Computed properties of Sn2Ge2AsS2Cl (Pm)

Sn2Ge2AsS2Cl was built from Sn4AsS2Cl (Pm; itself made from Ge2SSe by substitution) by replacing 50% of the Sn by Ge in an ordered pattern.

rev-vdW-DF2: plane-wave DFT (Quantum ESPRESSO), gave the structure
HSE06: hybrid DFT (VASP), at the rev-vdW-DF2 geometry
r2SCAN: meta-GGA DFT (GPAW), at the rev-vdW-DF2 geometry
LDA: plane-wave DFT (VASP), relaxed for itself

Computing times, on virtual CPUs of a shared server
Method | k-points | One run
rev-vdW-DF2 (Quantum ESPRESSO) | 8×9×3 | 4.8 min on 16 CPUs
LDA (VASP) | 8×9×3 | not given
r2SCAN (GPAW) | 8×9×3 | not given
HSE06 (VASP) | 5×5×2 | not given
One run is the wall time to compute the 8-atom cell from scratch, at fixed geometry with those k-points, plus any analysis of its bands, orbitals and charges, which differs between methods.

The HSE06 k-mesh misses a band edge, which was reached by a step of 0.16 eV along the rev-vdW-DF2 bands. The formation energy's elemental references include the S8 molecule.

Method | Band gap (eV) | Formation energy (eV/atom) | Volume per atom (Å³)
rev-vdW-DF2 | 0.35 | −0.389 | 24.28
HSE06 | 0.64 | n/a | n/a
r2SCAN | 0.45 | n/a | n/a
LDA | 0.13 | −0.373 | 22.20

In rev-vdW-DF2 the gap is indirect.

{"space_group": "Pm (No. 6)", "abc_angstrom": [4.478, 3.943, 11.003], "angles": [90, 90.22, 90], "sites": [["S", "1a", 0.2313, 0, 0.1604], ["S", "1a", 0.7829, 0, 0.6631], ["Cl", "1b", 0.2131, 0.5, 0.8673], ["As", "1b", 0.7773, 0.5, 0.3666], ["Ge", "1a", 0.1373, 0, 0.3756], ["Ge", "1a", 0.8232, 0, 0.8702], ["Sn", "1b", 0.4118, 0.5, 0.5712], ["Sn", "1b", 0.623, 0.5, 0.1255]]}

Sn has 1 As at 2.74 to 2.79 and 2 S at 2.67 to 2.77 Å.